Relaxed structures: Lu2Ni2Al

In Lu2Ni2Al, every Ni atom was replaced by Co or Pt. Each began in the structure of Lu2Ni2Al, and the atoms and the lattice relaxed within its symmetry.

Lu2Ni2Al (Immm), relaxed in r2SCAN:
{"group": "Immm", "cell": {"a": 4.104, "b": 5.274, "c": 8.077}, "sites": [["Al", "2b", 0, 0.5, 0.5], ["Lu", "4i", 0, 0, 0.2979], ["Ni", "4g", 0, 0.2674, 0]]}

Lu2Ni2Al (Immm), relaxed in PBEsol:
{"group": "Immm", "cell": {"a": 4.077, "b": 5.238, "c": 8.026}, "sites": [["Al", "2b", 0, 0.5, 0.5], ["Lu", "4i", 0, 0, 0.298], ["Ni", "4g", 0, 0.2675, 0]]}

Lu2Ni2Al (Immm), relaxed in HSE06:
{"group": "Immm", "cell": {"a": 4.156, "b": 5.315, "c": 8.062}, "sites": [["Al", "2b", 0, 0.5, 0.5], ["Lu", "4i", 0, 0, 0.298], ["Ni", "4g", 0, 0.263, 0]]}

Lu2Ni2Al (Immm), relaxed in HISS:
{"group": "Immm", "cell": {"a": 4.153, "b": 5.314, "c": 8.018}, "sites": [["Al", "2b", 0, 0.5, 0.5], ["Lu", "4i", 0, 0, 0.298], ["Ni", "4g", 0, 0.2613, 0]]}

Lu2Co2Al (Immm), relaxed in PBEsol:
{"group": "Immm", "cell": {"a": 3.931, "b": 5.309, "c": 8.031}, "sites": [["Al", "2b", 0, 0.5, 0.5], ["Co", "4g", 0, 0.2784, 0], ["Lu", "4i", 0, 0, 0.2957]]}

Lu2Co2Al (Immm), relaxed in HSE06:
{"group": "Immm", "cell": {"a": 3.827, "b": 5.569, "c": 8.113}, "sites": [["Al", "2b", 0, 0.5, 0.5], ["Co", "4g", 0, 0.2563, 0], ["Lu", "4i", 0, 0, 0.3022]]}

Lu2Co2Al (Immm), relaxed in HISS (doubtful: it relaxed to a cell whose proportions differ from the given one's by over 8%):
{"group": "Immm", "cell": {"a": 3.785, "b": 5.609, "c": 8.073}, "sites": [["Al", "2b", 0, 0.5, 0.5], ["Co", "4g", 0, 0.2521, 0], ["Lu", "4i", 0, 0, 0.3031]]}

Lu2Pt2Al (Immm), relaxed in PBEsol:
{"group": "Immm", "cell": {"a": 4.219, "b": 5.538, "c": 8.305}, "sites": [["Al", "2b", 0, 0.5, 0.5], ["Lu", "4i", 0, 0, 0.3016], ["Pt", "4g", 0, 0.259, 0]]}

Lu2Pt2Al (Immm), relaxed in HSE06:
{"group": "Immm", "cell": {"a": 4.278, "b": 5.577, "c": 8.373}, "sites": [["Al", "2b", 0, 0.5, 0.5], ["Lu", "4i", 0, 0, 0.302], ["Pt", "4g", 0, 0.2575, 0]]}

Lu2Pt2Al (Immm), relaxed in HISS:
{"group": "Immm", "cell": {"a": 4.28, "b": 5.568, "c": 8.342}, "sites": [["Al", "2b", 0, 0.5, 0.5], ["Lu", "4i", 0, 0, 0.3026], ["Pt", "4g", 0, 0.2569, 0]]}

Lu2Pt2Al (Immm), held on the lattice of Lu2Ni2Al, relaxed in r2SCAN:
{"group": "Immm", "cell": {"a": 4.104, "b": 5.274, "c": 8.078}, "sites": [["Al", "2b", 0, 0.5, 0.5], ["Lu", "4i", 0, 0, 0.3016], ["Pt", "4g", 0, 0.2585, 0]]}

Lu2Pt2Al (Immm), held on the lattice of Lu2Ni2Al, relaxed in PBEsol:
{"group": "Immm", "cell": {"a": 4.077, "b": 5.238, "c": 8.026}, "sites": [["Al", "2b", 0, 0.5, 0.5], ["Lu", "4i", 0, 0, 0.3018], ["Pt", "4g", 0, 0.2584, 0]]}

Lu2Pt2Al (Immm), held on the lattice of Lu2Ni2Al, relaxed in HSE06:
{"group": "Immm", "cell": {"a": 4.156, "b": 5.314, "c": 8.066}, "sites": [["Al", "2b", 0, 0.5, 0.5], ["Lu", "4i", 0, 0, 0.3022], ["Pt", "4g", 0, 0.2577, 0]]}

Lu2Pt2Al (Immm), held on the lattice of Lu2Ni2Al, relaxed in HISS:
{"group": "Immm", "cell": {"a": 4.153, "b": 5.314, "c": 8.018}, "sites": [["Al", "2b", 0, 0.5, 0.5], ["Lu", "4i", 0, 0, 0.3028], ["Pt", "4g", 0, 0.2573, 0]]}
